Relaxed structures: CuZnS2

In CuZnS2, every Zn atom was replaced by Mg or Cd. Each began in the structure of CuZnS2, and the atoms and the lattice relaxed within its symmetry.

CuCdS2 (C2/m), held on the lattice of CuZnS2, relaxed in PBEsol (VASP):
{"group": "C2/m", "cell": {"a": 6.636, "b": 3.435, "c": 5.979, "beta": 108.7}, "sites": [["Cd", "2d", 0, 0.5, 0.5], ["Cu", "2b", 0, 0.5, 0], ["S", "4i", 0.1367, 0, 0.2359]]}
